Relaxed structures: WMo3S8

In WMo3S8, one W atom in 4 was replaced by Ga, Nb or Sb. All runs used one cell of 48 atoms, in which the atoms and the lattice relaxed.

Ga substituting for W in WMo3S8 (P-6m2), 1 in 4, relaxed in PBE+D3(BJ) (VASP):
{"group": "P-6m2", "cell": {"a": 6.344, "c": 24.011}, "sites": [["Ga", "1b", 0, 0, 0.5], ["Mo", "1a", 0, 0, 0], ["Mo", "2i", "2/3", "1/3", 0.2502], ["Mo", "3j", 0.5, 0, 0], ["Mo", "6n", 0.1667, 0.3333, 0.2503], ["S", "2g", 0, 0, 0.1854], ["S", "2g", 0, 0, 0.3151], ["S", "2i", "2/3", "1/3", 0.0648], ["S", "2i", "2/3", "1/3", 0.4353], ["S", "6n", 0.0001, 0.5, 0.3151], ["S", "6n", 0.1667, 0.3333, 0.0648], ["S", "6n", 0.1691, 0.3381, 0.4348], ["S", "6n", 0.5, 0, 0.1854], ["W", "3k", 0.0018, 0.5009, 0.5]]}

Nb substituting for W in WMo3S8 (P-6m2), 1 in 4, relaxed in PBE+D3(BJ) (VASP):
{"group": "P-6m2", "cell": {"a": 6.326, "c": 23.986}, "sites": [["Mo", "1a", 0, 0, 0], ["Mo", "2i", "2/3", "1/3", 0.2506], ["Mo", "3j", 0, 0.5, 0], ["Mo", "6n", 0.1667, 0.3334, 0.2505], ["Nb", "1b", 0, 0, 0.5], ["S", "2g", 0, 0, 0.1855], ["S", "2g", 0, 0, 0.3155], ["S", "2i", "2/3", "1/3", 0.065], ["S", "2i", "2/3", "1/3", 0.4353], ["S", "6n", 0.0001, 0.5001, 0.3155], ["S", "6n", "1/6", "1/3", 0.065], ["S", "6n", 0.1689, 0.3378, 0.4343], ["S", "6n", 0.5, 0, 0.1855], ["W", "3k", 0.0016, 0.5008, 0.5]]}

Sb substituting for W in WMo3S8 (P-6m2), 1 in 4, spin-polarized, relaxed in PBE+D3(BJ) (VASP):
{"group": "P-6m2", "cell": {"a": 6.372, "c": 24.026}, "sites": [["Mo", "1a", 0, 0, 0], ["Mo", "2i", "2/3", "1/3", 0.25], ["Mo", "3j", 0, 0.5, 0], ["Mo", "6n", 0.1667, 0.3334, 0.25], ["S", "2g", 0, 0, 0.1854], ["S", "2g", 0, 0, 0.3146], ["S", "2i", "2/3", "1/3", 0.0646], ["S", "2i", "2/3", "1/3", 0.4354], ["S", "6n", 0.0001, 0.5, 0.3147], ["S", "6n", 0.1667, 0.3333, 0.0646], ["S", "6n", 0.176, 0.352, 0.4331], ["S", "6n", 0.5, 0, 0.1854], ["Sb", "1b", 0, 0, 0.5], ["W", "3k", 0.0006, 0.5003, 0.5]]}
